Computed properties of NbW2Ir3 (P4/mmm)

The starting structure is a calculated one from the Alexandria database (agm005786078).

How was it computed?
The geometry is from r2SCAN (500 eV cutoff) under symmetry constraints. Values from PBEsol follow a separate relaxation.

Computing times, on virtual CPUs of a shared AMD EPYC server
Method | k-points | One run
r2SCAN | 13×13×3 | 30 s on 1 CPU
PBEsol | 13×13×3 | 22 s on 1 CPU
r2SCAN+SOC | 13×13×3 | 74 s on 1 CPU
HSE06 | 11×11×3 | 34 s on 4 CPUs
PBEsol+DMFT (w2dynamics) | 14×14×4 | not given
One run is the wall time to compute the 6-atom cell from scratch, at fixed geometry with those k-points, plus any analysis of its bands, orbitals and charges, which differs between methods. DMFT's k-points and times are for primitive cells, which can have fewer atoms, and one run covers its bands and all the iterations of its loop.

The plasma energy is the unscreened one, from the bands' slopes on the Fermi surface, which was sampled on a fine grid of its own, and not on the k-mesh. It is not the plasmon's energy, which is shifted by transitions between bands. Among metals that have been measured, Drude fits to optical data mostly come within 10% of such values for simple and noble metals. They are up to about 40% lower for transition metals and their compounds, and lower still for strongly correlated ones. The mean over directions is a root mean square. Spin-orbit coupling can matter with Ir and W: in tests on metals with 5d elements, it lowered the plasma energy by 5% typically and 17% at most. The resistivity is only the part that phonons cause in a perfect, ordered crystal, by the Boltzmann equation with harmonic phonons and no thermal expansion. In tests, half of 74 compounds measured 1.1 to 2 times r2SCAN's value, or 1.2 to 2.1 times PBEsol's, in part from their defects. A quarter measured more, carbides often several times as much, and a few about a third less than was computed. Spin-orbit coupling is left out, and can matter with Ir or W: in tests with Ta, W, Re, Ir and Pt, leaving it out put the resistivity 4 to 36% low. The mean over directions is the inverse of the mean conductivity, and is near a polycrystal's value.

What does the calculation predict?
Property | Method and value
Formation energy (eV/atom) | r2SCAN gives −0.392, PBEsol gives −0.377
Volume per atom (Å³) | r2SCAN gives 15.21, PBEsol gives 15.01
Resistivity from phonons at 300 K (mean over directions), in μΩ cm | r2SCAN gives 10.6, PBEsol gives 9.7
Drude plasma energy (mean over directions), in eV | r2SCAN gives 7.20, PBEsol gives 7.17

It has no band gap in r2SCAN, and the states at the Fermi level are mainly Ir d, W d and Nb d. It has none in HSE06 either. Dynamical mean-field theory (PBEsol+DMFT in w2dynamics; U = 3 eV and J = 0.48 eV on Nb d) describes the paramagnet at 600 K. Such results depend on U and J. The paramagnet is a Fermi liquid. It has a mass enhancement of 1.0 and no large unscreened d moment.

What is known of its stability?
At 0 K, r2SCAN finds no imaginary vibration in a supercell of 300 atoms.

Where are the atoms?
The crystal is tetragonal (P4/mmm). Its primitive cell in extended XYZ format, in Å:
6
Lattice="2.7912 0 0 0 2.7912 0 0 0 11.7119" pbc="T T T"
Nb 0 0 0
W 0 0 3.911
W 0 0 7.801
Ir 1.396 1.396 5.856
Ir 1.396 1.396 2.042
Ir 1.396 1.396 9.669